Sn4SiGe3O16 (Immm)

This crystal was derived from SnGeO4 (P2/m; itself made from SnO2 by substitution) by replacing 25% of the Ge by Si in an ordered pattern.

We optimised the atoms and lattice with plane-wave PBEsol in our DFT code, keeping the symmetry. We then ran RPBE (VASP) on the result. For comparison we relaxed it with the machine-learned potential MACE-MPA-0 and r2SCAN+rVV10 (our DFT code).

Computing times, on virtual CPUs of a shared Intel Xeon (Granite Rapids) server
Method | k-points | One run
PBEsol (our DFT code) | 4×4×4 | 2.1 min on 1 CPU
RPBE (VASP) | 4×4×4 | not given
r2SCAN+rVV10 (our DFT code) | 4×4×4 | 98 s on 1 CPU
MACE-MPA-0 | n/a | under 1 s on 1 CPU
One run is the wall time to compute the 24-atom cell from scratch, at fixed geometry with those k-points, plus any analysis of its bands, orbitals and charges, which differs between methods.

The crystal is orthorhombic, Immm (No. 71), with a = 6.408 Å, b = 6.526 Å, c = 12.120 Å. Its sites are O 8l (0, 0.321, 0.1179), 8l (0, 0.316, 0.3739), 4f (0.217, 0, 1/2), 8m (0.208, 0, 0.2504), 4e (0.210, 0, 0); Si 2d (0, 1/2, 0); Ge 4j (0, 1/2, 0.2469), 2b (1/2, 0, 0); Sn 4i (0, 0, 0.1245), 4i (0, 0, 0.3767). Si has 6 O at 1.81 to 1.85 Å; Sn has 6 O at 2.02 to 2.10 Å; Ge has 6 O at 1.86 to 1.95 Å.

Property | PBEsol | MACE-MPA-0 | r2SCAN+rVV10 | RPBE
Band gap (eV) | 1.19 | n/a | 2.12 | 1.34
Formation energy (eV/atom) | −1.802 | −1.862 | −1.985 | n/a
Volume per atom (Å³) | 10.56 | 10.89 | 10.39 | n/a
Bulk modulus (GPa) | 218 | 196 | n/a | n/a
Harmonic-mean electron mass (m_e) | 0.208 | n/a | 0.243 | n/a
Harmonic-mean hole mass (m_e) | 1.35 | n/a | 1.37 | n/a
Shear modulus (GPa) | 110 | 109 | n/a | n/a

In PBEsol the gap is direct in this ordered cell; the valence edge is mainly O p; the conduction edge is mainly O s, Sn s and Ge s.

At 0 K, PBEsol finds no imaginary vibration at the zone centre.